Relaxed structures: InAs

Hydrostatic pressure was applied to InAs. The atoms and the lattice relaxed at each pressure.

InAs (Fm-3m), relaxed in MS1 (VASP):
{"group": "Fm-3m", "cell": {"a": 5.683}, "sites": [["As", "4b", 0, 0, 0.5], ["In", "4a", 0, 0, 0]]}

InAs (Fm-3m), relaxed in LAK (VASP):
{"group": "Fm-3m", "cell": {"a": 5.787}, "sites": [["As", "4b", 0, 0, 0.5], ["In", "4a", 0, 0, 0]]}

InAs (Fm-3m), relaxed in HSE06 (VASP):
{"group": "Fm-3m", "cell": {"a": 5.671}, "sites": [["As", "4b", 0, 0, 0.5], ["In", "4a", 0, 0, 0]]}

InAs (Fm-3m), relaxed in BLYP (SIESTA):
{"group": "Fm-3m", "cell": {"a": 5.925}, "sites": [["As", "4b", 0, 0, 0.5], ["In", "4a", 0, 0, 0]]}

InAs (Fm-3m), at 1 GPa, relaxed in r2SCAN (VASP):
{"group": "Fm-3m", "cell": {"a": 5.661}, "sites": [["As", "4b", 0, 0, 0.5], ["In", "4a", 0, 0, 0]]}

InAs (Fm-3m), at 1 GPa, relaxed in PBEsol (Quantum ESPRESSO):
{"group": "Fm-3m", "cell": {"a": 5.628}, "sites": [["As", "4b", 0, 0, 0.5], ["In", "4a", 0, 0, 0]]}

InAs (Fm-3m), at 1 GPa, relaxed in LDA (GPAW):
{"group": "Fm-3m", "cell": {"a": 5.569}, "sites": [["As", "4b", 0, 0, 0.5], ["In", "4a", 0, 0, 0]]}

InAs (Fm-3m), at 1 GPa, relaxed in MS1 (VASP):
{"group": "Fm-3m", "cell": {"a": 5.656}, "sites": [["As", "4b", 0, 0, 0.5], ["In", "4a", 0, 0, 0]]}

InAs (Fm-3m), at 1 GPa, relaxed in LAK (VASP):
{"group": "Fm-3m", "cell": {"a": 5.76}, "sites": [["As", "4b", 0, 0, 0.5], ["In", "4a", 0, 0, 0]]}

InAs (Fm-3m), at 1 GPa, relaxed in HSE06 (VASP):
{"group": "Fm-3m", "cell": {"a": 5.647}, "sites": [["As", "4b", 0, 0, 0.5], ["In", "4a", 0, 0, 0]]}

InAs (Fm-3m), at 1 GPa, relaxed in BLYP (SIESTA):
{"group": "Fm-3m", "cell": {"a": 5.883}, "sites": [["As", "4b", 0, 0, 0.5], ["In", "4a", 0, 0, 0]]}

InAs (Fm-3m), at 2 GPa, relaxed in r2SCAN (VASP):
{"group": "Fm-3m", "cell": {"a": 5.637}, "sites": [["As", "4b", 0, 0, 0.5], ["In", "4a", 0, 0, 0]]}

InAs (Fm-3m), at 2 GPa, relaxed in PBEsol (Quantum ESPRESSO):
{"group": "Fm-3m", "cell": {"a": 5.604}, "sites": [["As", "4b", 0, 0, 0.5], ["In", "4a", 0, 0, 0]]}

InAs (Fm-3m), at 2 GPa, relaxed in LDA (GPAW):
{"group": "Fm-3m", "cell": {"a": 5.547}, "sites": [["As", "4b", 0, 0, 0.5], ["In", "4a", 0, 0, 0]]}

InAs (Fm-3m), at 2 GPa, relaxed in MS1 (VASP):
{"group": "Fm-3m", "cell": {"a": 5.63}, "sites": [["As", "4b", 0, 0, 0.5], ["In", "4a", 0, 0, 0]]}

InAs (Fm-3m), at 2 GPa, relaxed in LAK (VASP):
{"group": "Fm-3m", "cell": {"a": 5.733}, "sites": [["As", "4b", 0, 0, 0.5], ["In", "4a", 0, 0, 0]]}

InAs (Fm-3m), at 2 GPa, relaxed in HSE06 (VASP):
{"group": "Fm-3m", "cell": {"a": 5.623}, "sites": [["As", "4b", 0, 0, 0.5], ["In", "4a", 0, 0, 0]]}

InAs (Fm-3m), at 2 GPa, relaxed in BLYP (SIESTA):
{"group": "Fm-3m", "cell": {"a": 5.847}, "sites": [["As", "4b", 0, 0, 0.5], ["In", "4a", 0, 0, 0]]}

InAs (Fm-3m), at 3 GPa, relaxed in r2SCAN (VASP):
{"group": "Fm-3m", "cell": {"a": 5.615}, "sites": [["As", "4b", 0, 0, 0.5], ["In", "4a", 0, 0, 0]]}

InAs (Fm-3m), at 3 GPa, relaxed in PBEsol (Quantum ESPRESSO):
{"group": "Fm-3m", "cell": {"a": 5.582}, "sites": [["As", "4b", 0, 0, 0.5], ["In", "4a", 0, 0, 0]]}

InAs (Fm-3m), at 3 GPa, relaxed in LDA (GPAW):
{"group": "Fm-3m", "cell": {"a": 5.526}, "sites": [["As", "4b", 0, 0, 0.5], ["In", "4a", 0, 0, 0]]}

InAs (Fm-3m), at 3 GPa, relaxed in MS1 (VASP):
{"group": "Fm-3m", "cell": {"a": 5.606}, "sites": [["As", "4b", 0, 0, 0.5], ["In", "4a", 0, 0, 0]]}

InAs (Fm-3m), at 3 GPa, relaxed in LAK (VASP):
{"group": "Fm-3m", "cell": {"a": 5.707}, "sites": [["As", "4b", 0, 0, 0.5], ["In", "4a", 0, 0, 0]]}

InAs (Fm-3m), at 3 GPa, relaxed in HSE06 (VASP):
{"group": "Fm-3m", "cell": {"a": 5.601}, "sites": [["As", "4b", 0, 0, 0.5], ["In", "4a", 0, 0, 0]]}

InAs (Fm-3m), at 3 GPa, relaxed in BLYP (SIESTA):
{"group": "Fm-3m", "cell": {"a": 5.815}, "sites": [["As", "4b", 0, 0, 0.5], ["In", "4a", 0, 0, 0]]}

InAs (Fm-3m), at 4 GPa, relaxed in r2SCAN (VASP):
{"group": "Fm-3m", "cell": {"a": 5.594}, "sites": [["As", "4b", 0, 0, 0.5], ["In", "4a", 0, 0, 0]]}

InAs (Fm-3m), at 4 GPa, relaxed in PBEsol (Quantum ESPRESSO):
{"group": "Fm-3m", "cell": {"a": 5.56}, "sites": [["As", "4b", 0, 0, 0.5], ["In", "4a", 0, 0, 0]]}

InAs (Fm-3m), at 4 GPa, relaxed in LDA (GPAW):
{"group": "Fm-3m", "cell": {"a": 5.506}, "sites": [["As", "4b", 0, 0, 0.5], ["In", "4a", 0, 0, 0]]}

InAs (Fm-3m), at 4 GPa, relaxed in MS1 (VASP):
{"group": "Fm-3m", "cell": {"a": 5.584}, "sites": [["As", "4b", 0, 0, 0.5], ["In", "4a", 0, 0, 0]]}

InAs (Fm-3m), at 4 GPa, relaxed in LAK (VASP):
{"group": "Fm-3m", "cell": {"a": 5.682}, "sites": [["As", "4b", 0, 0, 0.5], ["In", "4a", 0, 0, 0]]}

InAs (Fm-3m), at 4 GPa, relaxed in HSE06 (VASP):
{"group": "Fm-3m", "cell": {"a": 5.581}, "sites": [["As", "4b", 0, 0, 0.5], ["In", "4a", 0, 0, 0]]}

InAs (Fm-3m), at 4 GPa, relaxed in BLYP (SIESTA):
{"group": "Fm-3m", "cell": {"a": 5.786}, "sites": [["As", "4b", 0, 0, 0.5], ["In", "4a", 0, 0, 0]]}
